Relaxed structures: CrMn2Al

One point defect at a time was put into CrMn2Al: Cr vacancy; Mn-on-Cr antisite; Mn vacancy. The perfect cell has 32 atoms. Its lattice was held, and the atoms relaxed.

CrMn2Al (P4/mmm), spin-polarized, relaxed in PBEsol:
{"group": "P4/mmm", "cell": {"a": 2.813, "c": 5.731}, "sites": [["Al", "1d", 0.5, 0.5, 0.5], ["Cr", "1c", 0.5, 0.5, 0], ["Mn", "2g", 0, 0, 0.2315]]}

A neutral Cr vacancy in CrMn2Al (P4/mmm), 32-atom cell, spin-polarized, relaxed in PBEsol (doubtful):
{"group": "I4/mmm", "cell": {"a": 7.955, "c": 11.463}, "sites": [["Al", "4d", 0, 0.5, 0.25], ["Al", "4e", 0, 0, 0.2528], ["Al", "8f", 0.25, 0.25, 0.25], ["Cr", "2b", 0, 0, 0.5], ["Cr", "4c", 0, 0.5, 0], ["Cr", "8h", 0.2483, 0.2483, 0.5], ["Mn", "16n", 0, 0.2452, 0.1132], ["Mn", "16n", 0, 0.2508, 0.3841]]}

A neutral Cr vacancy in CrMn2Al (P4/mmm), 32-atom cell, spin-polarized, relaxed in r2SCAN (doubtful):
{"group": "I4/mmm", "cell": {"a": 8.787, "c": 11.896}, "sites": [["Al", "4d", 0, 0.5, 0.25], ["Al", "4e", 0, 0, 0.2549], ["Al", "8f", 0.25, 0.25, 0.25], ["Cr", "2b", 0, 0, 0.5], ["Cr", "4c", 0, 0.5, 0], ["Cr", "8h", 0.2459, 0.2459, 0.5], ["Mn", "16n", 0, 0.2407, 0.1188], ["Mn", "16n", 0, 0.2515, 0.3787]]}

A neutral Mn-on-Cr antisite in CrMn2Al (P4/mmm), 32-atom cell, spin-polarized, relaxed in PBEsol (doubtful):
{"group": "I4/mmm", "cell": {"a": 7.955, "c": 11.463}, "sites": [["Al", "4d", 0, 0.5, 0.25], ["Al", "4e", 0, 0, 0.2493], ["Al", "8f", 0.25, 0.25, 0.25], ["Cr", "2b", 0, 0, 0.5], ["Cr", "4c", 0, 0.5, 0], ["Cr", "8h", 0.2474, 0.2474, 0], ["Mn", "2a", 0, 0, 0], ["Mn", "16n", 0, 0.2502, 0.3844], ["Mn", "16n", 0, 0.2509, 0.1163]]}

A neutral Mn-on-Cr antisite in CrMn2Al (P4/mmm), 32-atom cell, spin-polarized, relaxed in r2SCAN (doubtful):
{"group": "I4/mmm", "cell": {"a": 8.787, "c": 11.896}, "sites": [["Al", "4d", 0, 0.5, 0.25], ["Al", "4e", 0, 0, 0.2468], ["Al", "8f", 0.25, 0.25, 0.25], ["Cr", "2b", 0, 0, 0.5], ["Cr", "4c", 0, 0.5, 0], ["Cr", "8h", 0.2483, 0.2483, 0], ["Mn", "2a", 0, 0, 0], ["Mn", "16n", 0, 0.2488, 0.121], ["Mn", "16n", 0, 0.2496, 0.3783]]}

A neutral Mn vacancy in CrMn2Al (P4/mmm), 32-atom cell, spin-polarized, relaxed in PBEsol (doubtful):
{"group": "I4mm", "cell": {"a": 7.955, "c": 11.463}, "sites": [["Al", "8d", 0, 0.2439, 0.2455], ["Al", "8d", 0, 0.2504, 0.7518], ["Cr", "8d", 0, 0.2459, 0.0011], ["Cr", "8d", 0, 0.2518, 0.5002], ["Mn", "2a", 0, 0, 0.3906], ["Mn", "2a", 0, 0, 0.6175], ["Mn", "2a", 0, 0, 0.8912], ["Mn", "4b", 0, 0.5, 0.1175], ["Mn", "4b", 0, 0.5, 0.3862], ["Mn", "8c", 0.247, 0.247, 0.6134], ["Mn", "8c", 0.248, 0.248, 0.3823]]}

A neutral Mn vacancy in CrMn2Al (P4/mmm), 32-atom cell, spin-polarized, relaxed in r2SCAN (doubtful):
{"group": "I4mm", "cell": {"a": 8.787, "c": 11.896}, "sites": [["Al", "8d", 0, 0.2599, 0.7561], ["Al", "8d", 0, 0.2613, 0.2442], ["Cr", "8d", 0, 0.2114, 0.5057], ["Cr", "8d", 0, 0.2225, 0.9882], ["Mn", "2a", 0, 0, 0.1353], ["Mn", "2a", 0, 0, 0.3552], ["Mn", "2a", 0, 0, 0.6587], ["Mn", "4b", 0, 0.5, 0.1117], ["Mn", "4b", 0, 0.5, 0.3866], ["Mn", "8c", 0.2365, 0.2365, 0.3762], ["Mn", "8c", 0.2499, 0.2499, 0.1222]]}
